Relaxed structures: In2Ga3BAs6

One point defect at a time was put into In2Ga3BAs6: As vacancy (site 2 of 6); In vacancy (site 1 of 2); Ga-on-In antisite (site 1 of 2). The perfect cell has 24 atoms. Its lattice was held, and the atoms relaxed.

A neutral As vacancy (site 2 of 6) in In2Ga3BAs6 (Pmm2), 24-atom cell, relaxed in r2SCAN:
23
Lattice="-3.9778 3.9781 0 3.9778 3.9781 0 0 -3.9781 -17.3603" pbc="T T T"
As 0.339 -0.13 -17.106
As 3.632 -0.13 -17.106
In -1.992 -0.503 -16.157
In 1.986 -0.777 -14.76
As 1.986 1.871 -14.112
Ga 0.035 -1.757 -12.798
Ga -0.042 2.221 -12.798
As -0.044 0.212 -11.302
As 0.037 4.19 -11.302
B -1.992 0.152 -10.155
B 1.986 0.218 -10.174
As -1.992 2.128 -9.045
As 1.986 2.122 -9.033
Ga -0.008 2.069 -7.561
Ga 0.002 6.047 -7.561
As -0.016 0.059 -6.104
As 0.009 4.037 -6.104
Ga -1.992 3.979 -4.66
Ga 1.986 3.983 -4.608
As 1.986 1.941 -3.189
As -1.992 1.998 -3.182
In -0.002 1.889 -1.471
In -0.005 5.867 -1.471

A neutral As vacancy (site 2 of 6) in In2Ga3BAs6 (Pmm2), 24-atom cell, relaxed in PBEsol:
23
Lattice="-3.9669 3.9644 0 3.9669 3.9644 0 0 -3.9644 -17.3067" pbc="T T T"
As 0.372 -0.057 -17.035
As 3.588 -0.057 -17.035
In -1.987 -0.108 -15.955
In 1.98 -0.943 -14.845
As 1.98 1.82 -14.216
Ga -0.069 -1.826 -12.731
Ga 0.062 2.139 -12.731
As -0.033 0.144 -11.254
As 0.026 4.109 -11.254
B -1.987 0.094 -10.129
B 1.98 0.14 -10.145
As -1.987 2.087 -9.044
As 1.98 2.074 -9.028
Ga -0.011 2.047 -7.549
Ga 0.005 6.011 -7.549
As -0.022 0.052 -6.09
As 0.015 4.016 -6.09
Ga -1.987 3.996 -4.65
Ga 1.98 3.954 -4.576
As -1.987 2.016 -3.194
As 1.98 1.941 -3.13
In -0.049 1.964 -1.438
In 0.042 5.928 -1.438

A neutral In vacancy (site 1 of 2) in In2Ga3BAs6 (Pmm2), 24-atom cell, relaxed in r2SCAN:
23
Lattice="-3.9778 3.9781 0 3.9778 3.9781 0 0 -3.9781 -17.3603" pbc="T T T"
As -3.524 0 -17.111
As -0.454 0 -17.111
In 1.989 0 -15.68
As -1.989 1.716 -14.118
As 1.989 2.262 -14.118
Ga 0 -1.989 -12.714
Ga 0 1.989 -12.714
As 0.036 0 -11.221
As -0.036 3.978 -11.221
B -1.989 0 -10.112
B 1.989 0 -10.11
As -1.989 1.98 -8.996
As 1.989 1.998 -8.996
Ga 0 1.989 -7.531
Ga 0 5.967 -7.531
As 0.016 0 -6.1
As -0.016 3.978 -6.1
Ga 1.989 3.978 -4.654
Ga -1.989 3.978 -4.593
As -1.989 1.957 -3.208
As 1.989 2.021 -3.208
In 0 1.989 -1.443
In 0 5.967 -1.443

A neutral In vacancy (site 1 of 2) in In2Ga3BAs6 (Pmm2), 24-atom cell, relaxed in PBEsol:
23
Lattice="-3.9669 3.9644 0 3.9669 3.9644 0 0 -3.9644 -17.3067" pbc="T T T"
As -3.384 0 -16.985
As -0.583 0 -16.985
In 1.983 0 -15.562
As -1.983 1.575 -14.131
As 1.983 2.39 -14.131
Ga 0 -1.982 -12.715
Ga 0 1.982 -12.715
As 0.051 0 -11.209
As -0.051 3.964 -11.209
B -1.983 0 -10.118
B 1.983 0 -10.103
As -1.983 1.969 -9.01
As 1.983 1.996 -9.01
Ga 0 1.982 -7.528
Ga 0 5.947 -7.528
As 0.024 0 -6.085
As -0.024 3.964 -6.085
Ga 1.983 3.964 -4.638
Ga -1.983 3.964 -4.549
As -1.983 1.939 -3.165
As 1.983 2.025 -3.165
In 0 1.982 -1.378
In 0 5.947 -1.378

A neutral Ga-on-In antisite (site 1 of 2) in In2Ga3BAs6 (Pmm2), 24-atom cell, relaxed in r2SCAN:
24
Lattice="-3.9778 3.9781 0 3.9778 3.9781 0 0 -3.9781 -17.3603" pbc="T T T"
As -3.873 0 -17.199
As -0.105 0 -17.199
In 1.989 0 -15.67
Ga -1.989 0 -15.644
As -1.989 1.905 -14.097
As 1.989 2.073 -14.097
Ga 0 -1.989 -12.664
Ga 0 1.989 -12.664
As 0.023 0 -11.209
As -0.023 3.978 -11.209
B -1.989 0 -10.093
B 1.989 0 -10.091
As -1.989 1.983 -8.974
As 1.989 1.995 -8.974
Ga 0 1.989 -7.521
Ga 0 5.967 -7.521
As 0.009 0 -6.08
As -0.009 3.978 -6.08
Ga 1.989 3.978 -4.651
Ga -1.989 3.978 -4.614
As -1.989 1.97 -3.201
As 1.989 2.008 -3.201
In 0 1.989 -1.515
In 0 5.967 -1.515

A neutral Ga-on-In antisite (site 1 of 2) in In2Ga3BAs6 (Pmm2), 24-atom cell, relaxed in PBEsol:
24
Lattice="-3.9669 3.9644 0 3.9669 3.9644 0 0 -3.9644 -17.3067" pbc="T T T"
As -3.86 0 -17.144
As -0.107 0 -17.144
Ga -1.983 0 -15.586
In 1.983 0 -15.622
As -1.983 1.902 -14.045
As 1.983 2.063 -14.045
Ga 0 -1.982 -12.613
Ga 0 1.982 -12.613
As 0.021 0 -11.156
As -0.021 3.964 -11.156
B -1.983 0 -10.064
B 1.983 0 -10.057
As -1.983 1.976 -8.966
As 1.983 1.989 -8.966
Ga 0 1.982 -7.511
Ga 0 5.947 -7.511
As 0.011 0 -6.071
As -0.011 3.964 -6.071
Ga -1.983 3.964 -4.601
Ga 1.983 3.964 -4.645
As -1.983 1.961 -3.191
As 1.983 2.003 -3.191
In 0 1.982 -1.51
In 0 5.947 -1.51
